Relaxed structures: CdHgAsCl

In CdHgAsCl, every Cl atom was replaced by F, Br or I. Each began in the structure of CdHgAsCl, and the atoms and the lattice relaxed within its symmetry.

CdHgAsBr (R3m), unstable to distortion according to a learned potential, relaxed in PBE (VASP):
{"group": "R3m", "cell": {"a": 4.562, "c": 22.082}, "sites": [["As", "3a", 0, 0, 0.3661], ["Br", "3a", 0, 0, 0.8831], ["Cd", "3a", 0, 0, 0.0196], ["Hg", "3a", 0, 0, 0.4812]]}

CdHgAsI (R3m), relaxed in PBE (VASP):
{"group": "R3m", "cell": {"a": 4.593, "c": 23.244}, "sites": [["As", "3a", 0, 0, 0.3671], ["Cd", "3a", 0, 0, 0.0238], ["Hg", "3a", 0, 0, 0.4768], ["I", "3a", 0, 0, 0.8822]]}

CdHgAsBr (R3m), held on the lattice of CdHgAsCl, relaxed in PBE (VASP):
{"group": "R3m", "cell": {"a": 4.545, "c": 21.26}, "sites": [["As", "3a", 0, 0, 0.3637], ["Br", "3a", 0, 0, 0.8829], ["Cd", "3a", 0, 0, 0.0211], ["Hg", "3a", 0, 0, 0.4823]]}
